Tetragonal BaIn2Ir4Sn4 from first principles

The starting structure is a calculated one, made by putting other elements into a structure from the Materials Project or the Crystallography Open Database and relaxing it with the learned potential PET-OMat.

Method
Our DFT code relaxed the cell in r2SCAN, with our DFT code's soft PAW datasets, plane waves to 500 eV, Gaussian smearing of 0.02 eV. That geometry also served for the hybrid HSE06 (VASP). A copy was also relaxed with PBEsol (our DFT code) and the machine-learned potential MACE-MPA-0.

Computing times, on virtual CPUs of a shared AMD EPYC server
Method | k-points | One run
r2SCAN (our DFT code) | 5×5×5 | 97 s on 1 CPU
r2SCAN (VASP) | 5×5×5 | not given
PBEsol (our DFT code) | 5×5×5 | 53 s on 1 CPU
r2SCAN+D3(BJ) (our DFT code) | 5×5×5 | 49 s on 1 CPU
sX-LDA (VASP) | 3×3×3 | not given
HSE06 (VASP) | 3×3×3 | not given
MACE-MPA-0 | n/a | under 1 s on 1 CPU
One run is the wall time to compute the 11-atom cell from scratch, at fixed geometry with those k-points, plus any analysis of its bands, orbitals and charges, which differs between methods. Semilocal runs correct the energies, forces and stresses of HSE06 (VASP) for a coarse k-mesh, and a single run's time leaves them out.

Spin-orbit coupling is left out of the properties listed below, though the crystal holds Ir. The HSE06 k-mesh is coarse, which can put its gap about 0.1 eV off.

Structure
{"space_group": "I-42m (No. 121)", "abc_angstrom": [7.13, 7.13, 9.623], "angles": [90, 90, 90], "sites": [["In", "4c", 0, 0.5, 0], ["Sn", "8i", 0.1822, 0.1822, 0.302], ["Ba", "2a", 0, 0, 0], ["Ir", "8i", 0.3365, 0.3365, 0.0875]]}

Properties
Property | r2SCAN | HSE06 | PBEsol | MACE-MPA-0
Band gap (eV) | 0.24 | 0.42 | 0.19 | n/a
Formation energy (eV/atom) | −0.466 | n/a | −0.416 | −0.367
Volume per atom (Å³) | 22.24 | n/a | 21.85 | 22.65
Bulk modulus (GPa) | n/a | n/a | 124 | 110
Shear modulus (GPa) | n/a | n/a | 72 | 50
Debye temperature from elasticity (K) | n/a | n/a | 300 | 254
Highest TO phonon at Γ (cm⁻¹) | n/a | n/a | 235 | 210

Stability
At 0 K, PBEsol finds no imaginary vibration at the zone centre.